Relaxed structures: ZrPt

Films of ZrPt with (001) faces were cut to different thicknesses. Each has the bulk's composition, and bare surfaces. The in-plane lattice was held at the bulk's, and all atoms relaxed.

The (001) surface of ZrPt (Cmcm), 6.4 Å film, relaxed in PBEsol (VASP):
6
Lattice="5.4252 -0.0003 0 -1.0609 3.223 0 0 0 17.275" pbc="T T F"
Zr 1.334 0.439 6.587
Pt 4 1.317 6.605
Pt 0.457 1.936 8.637
Zr 2.99 2.77 8.637
Zr 1.334 0.439 10.688
Pt 4 1.317 10.67

The (001) surface of ZrPt (Cmcm), 8.5 Å film, relaxed in PBEsol (VASP):
8
Lattice="5.4252 -0.0003 0 -1.0609 3.223 0 0 0 19.4125" pbc="T T F"
Zr 1.275 0.42 6.601
Pt 3.937 1.296 6.577
Zr 2.951 2.757 8.595
Pt 0.365 1.906 8.65
Zr 1.414 0.465 10.817
Pt 4 1.317 10.762
Pt 0.427 1.927 12.836
Zr 3.09 2.803 12.811

The (001) surface of ZrPt (Cmcm), 10.7 Å film, relaxed in PBEsol (VASP):
10
Lattice="5.4252 -0.0003 0 -1.0609 3.223 0 0 0 21.55" pbc="T T F"
Zr 1.318 0.434 6.605
Pt 3.977 1.309 6.584
Pt 0.408 1.921 8.638
Zr 2.982 2.768 8.606
Zr 1.417 0.466 10.775
Pt 4.056 1.335 10.775
Pt 0.408 1.921 12.912
Zr 2.982 2.768 12.944
Zr 1.318 0.434 14.945
Pt 3.977 1.309 14.966

The (001) surface of ZrPt (Cmcm), 12.8 Å film, relaxed in PBEsol (VASP):
12
Lattice="5.4252 -0.0003 0 -1.0609 3.223 0 0 0 23.6875" pbc="T T F"
Zr 1.271 0.418 6.611
Pt 3.925 1.292 6.585
Pt 0.364 1.906 8.642
Zr 2.94 2.754 8.606
Zr 1.386 0.456 10.791
Pt 4.007 1.319 10.764
Pt 0.357 1.904 12.924
Zr 2.978 2.767 12.897
Pt 4 1.317 15.046
Zr 1.425 0.469 15.082
Pt 0.439 1.931 17.102
Zr 3.094 2.804 17.077
